Relaxed structures: Nb2Pd3Pt3

In Nb2Pd3Pt3, every Nb atom was replaced by V, Zn or Ta. Each began in the structure of Nb2Pd3Pt3, and the atoms and the lattice relaxed within its symmetry.

Nb2Pd3Pt3 (Pmmm), relaxed in r2SCAN:
{"group": "Pmmm", "cell": {"a": 3.92, "b": 3.926, "c": 8.03}, "sites": [["Nb", "1a", 0, 0, 0], ["Nb", "1h", 0.5, 0.5, 0.5], ["Pd", "1f", 0.5, 0.5, 0], ["Pd", "2r", 0, 0.5, 0.2478], ["Pt", "1c", 0, 0, 0.5], ["Pt", "2s", 0.5, 0, 0.2477]]}

Nb2Pd3Pt3 (Pmmm), relaxed in PBEsol:
{"group": "Pmmm", "cell": {"a": 3.898, "b": 3.903, "c": 7.977}, "sites": [["Nb", "1a", 0, 0, 0], ["Nb", "1h", 0.5, 0.5, 0.5], ["Pd", "1f", 0.5, 0.5, 0], ["Pd", "2r", 0, 0.5, 0.2482], ["Pt", "1c", 0, 0, 0.5], ["Pt", "2s", 0.5, 0, 0.2479]]}

Nb2Pd3Pt3 (Pmmm), relaxed in HSE06:
{"group": "Pmmm", "cell": {"a": 3.905, "b": 3.912, "c": 8.001}, "sites": [["Nb", "1a", 0, 0, 0], ["Nb", "1h", 0.5, 0.5, 0.5], ["Pd", "1f", 0.5, 0.5, 0], ["Pd", "2r", 0, 0.5, 0.2481], ["Pt", "1c", 0, 0, 0.5], ["Pt", "2s", 0.5, 0, 0.248]]}

V2Pd3Pt3 (Pmmm), spin-polarized, relaxed in PBEsol:
{"group": "Pmmm", "cell": {"a": 3.825, "b": 3.835, "c": 7.744}, "sites": [["Pd", "1f", 0.5, 0.5, 0], ["Pd", "2r", 0, 0.5, 0.2487], ["Pt", "1c", 0, 0, 0.5], ["Pt", "2s", 0.5, 0, 0.2481], ["V", "1a", 0, 0, 0], ["V", "1h", 0.5, 0.5, 0.5]]}

V2Pd3Pt3 (Pmmm), spin-polarized, relaxed in HSE06:
{"group": "Pmmm", "cell": {"a": 3.863, "b": 3.875, "c": 7.8}, "sites": [["Pd", "1f", 0.5, 0.5, 0], ["Pd", "2r", 0, 0.5, 0.2483], ["Pt", "1c", 0, 0, 0.5], ["Pt", "2s", 0.5, 0, 0.2468], ["V", "1a", 0, 0, 0], ["V", "1h", 0.5, 0.5, 0.5]]}

Zn2Pd3Pt3 (Pmmm), relaxed in PBEsol:
{"group": "Pmmm", "cell": {"a": 3.886, "b": 3.903, "c": 7.607}, "sites": [["Pd", "1f", 0.5, 0.5, 0], ["Pd", "2r", 0, 0.5, 0.2495], ["Pt", "1c", 0, 0, 0.5], ["Pt", "2s", 0.5, 0, 0.2517], ["Zn", "1a", 0, 0, 0], ["Zn", "1h", 0.5, 0.5, 0.5]]}

Zn2Pd3Pt3 (Pmmm), relaxed in HSE06:
{"group": "Pmmm", "cell": {"a": 3.933, "b": 3.94, "c": 7.62}, "sites": [["Pd", "1f", 0.5, 0.5, 0], ["Pd", "2s", 0.5, 0, 0.2466], ["Pt", "1c", 0, 0, 0.5], ["Pt", "2r", 0, 0.5, 0.2571], ["Zn", "1a", 0, 0, 0], ["Zn", "1h", 0.5, 0.5, 0.5]]}

Ta2Pd3Pt3 (Pmmm), relaxed in PBEsol:
{"group": "Pmmm", "cell": {"a": 3.898, "b": 3.901, "c": 7.967}, "sites": [["Pd", "1f", 0.5, 0.5, 0], ["Pd", "2r", 0, 0.5, 0.2481], ["Pt", "1c", 0, 0, 0.5], ["Pt", "2s", 0.5, 0, 0.2479], ["Ta", "1a", 0, 0, 0], ["Ta", "1h", 0.5, 0.5, 0.5]]}

Ta2Pd3Pt3 (Pmmm), relaxed in HSE06:
{"group": "Pmmm", "cell": {"a": 3.906, "b": 3.912, "c": 7.998}, "sites": [["Pd", "1f", 0.5, 0.5, 0], ["Pd", "2r", 0, 0.5, 0.2482], ["Pt", "1c", 0, 0, 0.5], ["Pt", "2s", 0.5, 0, 0.2481], ["Ta", "1a", 0, 0, 0], ["Ta", "1h", 0.5, 0.5, 0.5]]}

V2Pd3Pt3 (Pmmm), held on the lattice of Nb2Pd3Pt3, spin-polarized, relaxed in r2SCAN:
{"group": "Pmmm", "cell": {"a": 3.92, "b": 3.926, "c": 8.03}, "sites": [["Pd", "1f", 0.5, 0.5, 0], ["Pd", "2r", 0, 0.5, 0.2493], ["Pt", "1c", 0, 0, 0.5], ["Pt", "2s", 0.5, 0, 0.2492], ["V", "1a", 0, 0, 0], ["V", "1h", 0.5, 0.5, 0.5]]}

V2Pd3Pt3 (Pmmm), held on the lattice of Nb2Pd3Pt3, spin-polarized, relaxed in PBEsol:
{"group": "Pmmm", "cell": {"a": 3.898, "b": 3.903, "c": 7.977}, "sites": [["Pd", "1f", 0.5, 0.5, 0], ["Pd", "2r", 0, 0.5, 0.2493], ["Pt", "1c", 0, 0, 0.5], ["Pt", "2s", 0.5, 0, 0.249], ["V", "1a", 0, 0, 0], ["V", "1h", 0.5, 0.5, 0.5]]}

V2Pd3Pt3 (Pmmm), held on the lattice of Nb2Pd3Pt3, spin-polarized, relaxed in HSE06:
{"group": "Pmmm", "cell": {"a": 3.905, "b": 3.912, "c": 8.001}, "sites": [["Pd", "1f", 0.5, 0.5, 0], ["Pd", "2r", 0, 0.5, 0.2507], ["Pt", "1c", 0, 0, 0.5], ["Pt", "2s", 0.5, 0, 0.2516], ["V", "1a", 0, 0, 0], ["V", "1h", 0.5, 0.5, 0.5]]}
